Relaxed structures: MgCdS2

One point defect at a time was put into MgCdS2: Mg vacancy; Mg-on-Cd antisite. The perfect cell has 36 atoms. Its lattice was held, and the atoms relaxed.

A neutral Mg vacancy in MgCdS2 (P3m1), 36-atom cell, spin-polarized, relaxed in PBE (VASP):
{"group": "R3m", "cell": {"a": 12.368, "c": 20.021}, "sites": [["Cd", "9b", 0.1096, 0.2193, 0.3318], ["Cd", "9b", 0.1104, 0.2208, 0.0042], ["Cd", "9b", 0.1107, 0.2214, 0.6682], ["Mg", "3a", 0, 0, 0.4975], ["Mg", "3a", 0, 0, 0.8327], ["Mg", "18c", 0.002, 0.3346, 0.4993], ["S", "3a", 0, 0, 0.2846], ["S", "3a", 0, 0, 0.6212], ["S", "3a", 0, 0, 0.9563], ["S", "9b", 0.0973, 0.5487, 0.7961], ["S", "9b", 0.1103, 0.2207, 0.7962], ["S", "9b", 0.1109, 0.2218, 0.4609], ["S", "18c", 0.0015, 0.3343, 0.6227]]}

A neutral Mg-on-Cd antisite in MgCdS2 (P3m1), 36-atom cell, relaxed in PBE (VASP):
{"group": "R3m", "cell": {"a": 12.368, "c": 20.021}, "sites": [["Cd", "3a", 0, 0, 0.1122], ["Cd", "3a", 0, 0, 0.4458], ["Cd", "18c", 0.0011, 0.3344, 0.4453], ["Mg", "3a", 0, 0, 0.7781], ["Mg", "9b", 0.2209, 0.1104, 0.9423], ["Mg", "9b", 0.2217, 0.1109, 0.6112], ["Mg", "9b", 0.2222, 0.4444, 0.9434], ["S", "3a", 0, 0, 0.2405], ["S", "3a", 0, 0, 0.5741], ["S", "3a", 0, 0, 0.9023], ["S", "9b", 0.2151, 0.1075, 0.735], ["S", "9b", 0.2219, 0.111, 0.0659], ["S", "9b", 0.2221, 0.4442, 0.0668], ["S", "18c", 0.0004, 0.3335, 0.2406]]}
